Relaxed structures: MnFeCo2Ni4

In MnFeCo2Ni4, one Co atom in 8 (next to 4 Mn and 8 Ni) was replaced by Al or Ag. All runs used one cell of 32 atoms, in which the atoms and the lattice relaxed.

MnFeCo2Ni4 (P4/mmm), spin-polarized, relaxed in r2SCAN:
{"group": "P4/mmm", "cell": {"a": 3.55, "c": 7.063}, "sites": [["Co", "1c", 0.5, 0.5, 0], ["Co", "1d", 0.5, 0.5, 0.5], ["Fe", "1b", 0, 0, 0.5], ["Mn", "1a", 0, 0, 0], ["Ni", "4i", 0, 0.5, 0.254]]}

Al substituting for Co (next to 4 Mn and 8 Ni) in MnFeCo2Ni4 (P4/mmm), 1 in 8, spin-polarized, relaxed in r2SCAN:
{"group": "I4/mmm", "cell": {"a": 7.149, "c": 14.023}, "sites": [["Al", "2b", 0, 0, 0.5], ["Co", "2a", 0, 0, 0], ["Co", "4c", 0, 0.5, 0], ["Co", "4d", 0, 0.5, 0.25], ["Co", "4e", 0, 0, 0.2525], ["Fe", "8f", 0.25, 0.25, 0.25], ["Mn", "8h", 0.2429, 0.2429, 0], ["Ni", "16n", 0, 0.2487, 0.1287], ["Ni", "16n", 0, 0.2524, 0.374]]}

Al substituting for Co (next to 4 Mn and 8 Ni) in MnFeCo2Ni4 (P4/mmm), 1 in 8, spin-polarized, relaxed in PBEsol:
{"group": "I4/mmm", "cell": {"a": 6.975, "c": 14.141}, "sites": [["Al", "2a", 0, 0, 0], ["Co", "2b", 0, 0, 0.5], ["Co", "4c", 0, 0.5, 0], ["Co", "4d", 0, 0.5, 0.25], ["Co", "4e", 0, 0, 0.2478], ["Fe", "8f", 0.25, 0.25, 0.25], ["Mn", "8h", 0.2424, 0.2424, 0.5], ["Ni", "16n", 0, 0.2493, 0.3724], ["Ni", "16n", 0, 0.2531, 0.126]]}

Ag substituting for Co (next to 4 Mn and 8 Ni) in MnFeCo2Ni4 (P4/mmm), 1 in 8, spin-polarized, relaxed in r2SCAN (doubtful: the run may have ended in a false, metastable or unconverged electronic or spin state):
{"group": "I4/mmm", "cell": {"a": 7.128, "c": 14.226}, "sites": [["Ag", "2a", 0, 0, 0], ["Co", "2b", 0, 0, 0.5], ["Co", "4c", 0, 0.5, 0], ["Co", "4d", 0, 0.5, 0.25], ["Co", "4e", 0, 0, 0.2481], ["Fe", "8f", 0.25, 0.25, 0.25], ["Mn", "8h", 0.2415, 0.2415, 0.5], ["Ni", "16n", 0, 0.2476, 0.3703], ["Ni", "16n", 0, 0.256, 0.1295]]}

Ag substituting for Co (next to 4 Mn and 8 Ni) in MnFeCo2Ni4 (P4/mmm), 1 in 8, spin-polarized, relaxed in PBEsol:
{"group": "I4/mmm", "cell": {"a": 7.002, "c": 14.196}, "sites": [["Ag", "2b", 0, 0, 0.5], ["Co", "2a", 0, 0, 0], ["Co", "4c", 0, 0.5, 0], ["Co", "4d", 0, 0.5, 0.25], ["Co", "4e", 0, 0, 0.2524], ["Fe", "8f", 0.25, 0.25, 0.25], ["Mn", "8h", 0.2401, 0.2401, 0], ["Ni", "16n", 0, 0.2484, 0.128], ["Ni", "16n", 0, 0.2565, 0.3714]]}
